C12H8N2Se4 (P-1)

C12H8N2Se4 was modelled from C12H8N2O4 (P-1) by replacing O by Se.

How was it computed?
Structure relaxed by r2SCAN+D3(BJ) in our DFT code. Relaxed separately: the hybrid HSE06+D3(BJ) (our DFT code).

Computing times, on virtual CPUs of a shared AMD EPYC server
Method | k-points | One run
r2SCAN+D3(BJ) (our DFT code) | 9×5×3 | 2.3 min on 2 CPUs
mBEEF (VASP) | 9×5×3 | not given
r2SCAN+D3(BJ)-ATM (our DFT code) | 9×5×3 | 65 s on 2 CPUs
HSE06+D3(BJ) (our DFT code) | 9×5×3 | 2 min on 8 CPUs
DD-RSH-CAM (VASP) | 5×3×2 | not given
One run is the wall time to compute the 26-atom cell from scratch, at fixed geometry with those k-points, plus any analysis of its bands, orbitals and charges, which differs between methods. One run of DD-RSH-CAM (VASP) leaves out the run for its permittivity.

An atom moved by 1.3 Å as the cell relaxed, so its bonds may not be those that it was built with. The cell's proportions changed by 53% as it relaxed. The formation energy's elemental references include diamond-cubic C. HSE06+D3(BJ) (our DFT code): In tests on layered crystals, this functional made a layer's own lattice about 1% too small, and put the layers about 3% too close.

Where are the atoms?
Triclinic, P-1 (No. 2), with a = 3.919 Å, b = 8.265 Å, c = 10.282 Å, α = 80.2°, β = 82.8°, γ = 78.5°
H 2i (0.517, 0.073, 0.8639), 2i (0.708, 0.101, 0.4536), 2i (0.900, 0.477, 0.1224), 2i (0.049, 0.639, 0.2838)
C 2i (0.707, 0.171, 0.1830), 2i (0.781, 0.221, 0.4111), 2i (0.791, 0.273, 0.2731), 2i (0.112, 0.571, 0.7727), 2i (0.029, 0.481, 0.6839), 2i (0.044, 0.546, 0.5490)
N 2i (0.141, 0.694, 0.5028)
Se 2i (0.427, 0.032, 0.7379), 2i (0.735, 0.234, 0.0061)

What does the calculation predict?
Property | Method and value
Band gap (eV) | r2SCAN+D3(BJ) gives 0.65, HSE06+D3(BJ) gives 1.20
Formation energy (eV/atom) | r2SCAN+D3(BJ) gives 0.126, HSE06+D3(BJ) gives 0.172
Volume per atom (Å³) | r2SCAN+D3(BJ) gives 12.31, HSE06+D3(BJ) gives 12.27
Bulk modulus (GPa) | r2SCAN+D3(BJ) gives 16

In r2SCAN+D3(BJ) the gap is indirect; the valence edge is mainly Se p; the conduction edge is mainly C p and Se p. The hybrid DD-RSH-CAM in the program VASP disagrees on the band gap, giving 1.68 eV.

What is known of its stability?
At 0 K, rVV10 in our DFT code finds no imaginary vibration at the zone centre. In r2SCAN+D3(BJ) it is unstable against its elements.